Relaxed structures: YSi2NbO8

The amount of Ga in YSi2NbO8 was varied, by putting it in place of one Si atom (site 1 of 2) in cells of 48 and 24 atoms. In each cell the atoms and the lattice relaxed.

YSi2NbO8 (I-4m2), relaxed in r2SCAN (VASP):
{"group": "I-4m2", "cell": {"a": 6.698, "c": 5.968}, "sites": [["Nb", "2c", 0, 0.5, 0.25], ["O", "8i", 0, 0.1931, 0.3316], ["O", "8i", 0, 0.326, 0.9388], ["Si", "2b", 0, 0, 0.5], ["Si", "2d", 0, 0.5, 0.75], ["Y", "2a", 0, 0, 0]]}

Ga substituting for Si (site 1 of 2) in YSi2NbO8 (I-4m2), 12.5% Ga, spin-polarized, relaxed in PBE (VASP):
{"group": "I-42m", "cell": {"a": 9.567, "c": 12.083}, "sites": [["Ga", "2b", 0, 0, 0.5], ["Nb", "4c", 0, 0.5, 0], ["Nb", "4e", 0, 0, 0.2482], ["O", "8i", 0.0874, 0.0874, 0.9063], ["O", "8i", 0.0885, 0.0885, 0.3856], ["O", "8i", 0.1541, 0.1541, 0.2014], ["O", "8i", 0.1548, 0.1548, 0.7101], ["O", "16j", 0.0828, 0.4105, 0.8453], ["O", "16j", 0.1487, 0.3426, 0.5376], ["Si", "2a", 0, 0, 0], ["Si", "4d", 0, 0.5, 0.25], ["Si", "8i", 0.248, 0.248, 0.6217], ["Y", "8i", 0.2499, 0.2499, 0.3705]]}

Ga substituting for Si (site 1 of 2) in YSi2NbO8 (I-4m2), 25% Ga, spin-polarized, relaxed in PBE (VASP):
{"group": "P-4m2", "cell": {"a": 6.789, "c": 6.102}, "sites": [["Ga", "1b", 0.5, 0.5, 0], ["Nb", "1a", 0, 0, 0], ["Nb", "1c", 0.5, 0.5, 0.5], ["O", "4j", 0, 0.1715, 0.3101], ["O", "4j", 0, 0.3064, 0.9309], ["O", "4k", 0.1887, 0.5, 0.5961], ["O", "4k", 0.3222, 0.5, 0.2258], ["Si", "1d", 0, 0, 0.5], ["Si", "2g", 0, 0.5, 0.7645], ["Y", "2g", 0, 0.5, 0.2675]]}

Ga substituting for Si (site 1 of 2) in YSi2NbO8 (I-4m2), 25% Ga, spin-polarized, relaxed in r2SCAN (VASP):
{"group": "P-4m2", "cell": {"a": 6.747, "c": 6.084}, "sites": [["Ga", "1b", 0.5, 0.5, 0], ["Nb", "1a", 0, 0, 0], ["Nb", "1c", 0.5, 0.5, 0.5], ["O", "4j", 0, 0.172, 0.3123], ["O", "4j", 0, 0.3074, 0.9296], ["O", "4k", 0.1885, 0.5, 0.5965], ["O", "4k", 0.3212, 0.5, 0.2222], ["Si", "1d", 0, 0, 0.5], ["Si", "2g", 0, 0.5, 0.7638], ["Y", "2g", 0, 0.5, 0.2668]]}
